Crystal record: MnZn4Sn (R3m)

MnZn4Sn was built from MnCu4Sn (F-43m) by replacing Cu by Zn.

The geometry is from PBEsol (420 eV cutoff) under symmetry constraints.

Computing times, on virtual CPUs of a shared AMD EPYC server
Method | k-points | One run
PBEsol | 8×8×8 | 3.4 min on 1 CPU
r2SCAN | 8×8×8 | 98 s on 2 CPUs
PBEsol+DMFT (w2dynamics) | 10×10×10 | not given
One run is the wall time to compute the 12-atom cell from scratch, at fixed geometry with those k-points, plus any analysis of its bands, orbitals and charges, which differs between methods. DMFT's k-points and times are for primitive cells, which can have fewer atoms, and one run covers its bands and all the iterations of its loop.

The formation energy's elemental references include antiferromagnetic fcc Mn. The density of states is a broadened average over interpolated bands, and can be 20% or more from the value at the Fermi level itself. Bulk MnZn4Sn was computed with one antiparallel order, which can lower its symmetry. At its relaxed geometry under PBEsol, the parallel order ends about 120 meV per magnetic atom higher, and no other order was tried.

Property | PBEsol
Formation energy (eV/atom) | 0.172
Volume per atom (Å³) | 15.71
Density of states within 0.4 eV of E_F (states/eV per atom) | 0.57

It has no band gap in PBEsol. Dynamical mean-field theory (PBEsol+DMFT in w2dynamics; U = 6 eV and J = 0.76 eV on Mn d) describes the paramagnet at 600 K. Such results depend on U and J. The paramagnet is a metal whose carriers scatter strongly off the large moments of Mn, so no mass enhancement is given. It has unscreened d moments of up to 3.3 μB.

r2SCAN in a DFT program and the machine-learned potential PET-OMat-S relax the crystal into a higher symmetry, or very nearly so. In PBEsol it is unstable against its elements.

data_MnZn4Sn
_symmetry_space_group_name_H-M 'R3m'
_symmetry_Int_Tables_number 160
_cell_length_a 5.167
_cell_length_b 5.167
_cell_length_c 12.231
_cell_angle_alpha 90
_cell_angle_beta 90
_cell_angle_gamma 120
loop_
_atom_site_label
_atom_site_fract_x
_atom_site_fract_y
_atom_site_fract_z
Mn1 0 0 0.0008
Zn1 0.5022 0.0043 0.1249
Zn2 0 0 0.6252
Sn1 0 0 0.2492